Relaxed structures: LaGaO3

A uniaxial stress strained LaGaO3 along [1-100]. Positive strain is tensile. The atoms and the rest of the lattice relaxed, so that the only stress is the imposed one.

LaGaO3 (R-3c), +1.2% uniaxial strain along [1-100], relaxed in r2SCAN:
{"group": "C2/c", "cell": {"a": 9.461, "b": 5.504, "c": 5.482, "beta": 123.91}, "sites": [["Ga", "4d", 0.25, 0.25, 0.5], ["La", "4e", 0, 0.2501, 0.75], ["O", "4e", 0, 0.1923, 0.25], ["O", "8f", 0.2213, 0.4649, 0.1859]]}

LaGaO3 (R-3c), +1.2% uniaxial strain along [1-100], relaxed in PBEsol:
{"group": "C2/c", "cell": {"a": 9.41, "b": 5.494, "c": 5.459, "beta": 123.71}, "sites": [["Ga", "4d", 0.25, 0.25, 0.5], ["La", "4e", 0, 0.2498, 0.75], ["O", "4e", 0, 0.1883, 0.25], ["O", "8f", 0.2194, 0.4623, 0.1814]]}

LaGaO3 (R-3c), +2.4% uniaxial strain along [1-100], relaxed in r2SCAN:
{"group": "C2/c", "cell": {"a": 9.465, "b": 5.48, "c": 5.49, "beta": 123.23}, "sites": [["Ga", "4d", 0.25, 0.25, 0.5], ["La", "4e", 0, 0.2515, 0.75], ["O", "4e", 0, 0.1923, 0.25], ["O", "8f", 0.2207, 0.4643, 0.1843]]}

LaGaO3 (R-3c), +2.4% uniaxial strain along [1-100], relaxed in PBEsol:
{"group": "C2/c", "cell": {"a": 9.41, "b": 5.47, "c": 5.468, "beta": 123.04}, "sites": [["Ga", "4d", 0.25, 0.25, 0.5], ["La", "4e", 0, 0.2514, 0.75], ["O", "4e", 0, 0.1878, 0.25], ["O", "8f", 0.2183, 0.4623, 0.18]]}

LaGaO3 (R-3c), +3.6% uniaxial strain along [1-100], relaxed in r2SCAN:
{"group": "C2/c", "cell": {"a": 9.47, "b": 5.457, "c": 5.498, "beta": 122.56}, "sites": [["Ga", "4d", 0.25, 0.25, 0.5], ["La", "4e", 0, 0.247, 0.75], ["O", "4e", 0, 0.3086, 0.25], ["O", "8f", 0.2195, 0.0356, 0.1826]]}

LaGaO3 (R-3c), +3.6% uniaxial strain along [1-100], relaxed in PBEsol:
{"group": "C2/c", "cell": {"a": 9.412, "b": 5.446, "c": 5.478, "beta": 122.37}, "sites": [["Ga", "4d", 0.25, 0.25, 0.5], ["La", "4e", 0, 0.2536, 0.75], ["O", "4e", 0, 0.186, 0.25], ["O", "8f", 0.2163, 0.4639, 0.179]]}

LaGaO3 (R-3c), +3.6% uniaxial strain along [1-100], relaxed in r2SCAN+D3(BJ):
{"group": "C2/c", "cell": {"a": 9.439, "b": 5.439, "c": 5.481, "beta": 122.55}, "sites": [["Ga", "4d", 0.25, 0.25, 0.5], ["La", "4e", 0, 0.2474, 0.75], ["O", "4e", 0, 0.3063, 0.25], ["O", "8f", 0.2208, 0.0368, 0.183]]}

LaGaO3 (R-3c), +3.6% uniaxial strain along [1-100], other dimensions held, relaxed in r2SCAN:
{"group": "C2/c", "cell": {"a": 9.495, "b": 5.531, "c": 5.545, "beta": 122.98}, "sites": [["Ga", "4d", 0.25, 0.25, 0.5], ["La", "4e", 0, 0.2534, 0.75], ["O", "4e", 0, 0.1853, 0.25], ["O", "8f", 0.2162, 0.4686, 0.183]]}

LaGaO3 (R-3c), +3.6% uniaxial strain along [1-100], other dimensions held, relaxed in PBEsol:
{"group": "C2/c", "cell": {"a": 9.445, "b": 5.523, "c": 5.522, "beta": 122.79}, "sites": [["Ga", "4d", 0.25, 0.25, 0.5], ["La", "4e", 0, 0.2543, 0.75], ["O", "4e", 0, 0.1796, 0.25], ["O", "8f", 0.2127, 0.4684, 0.1794]]}
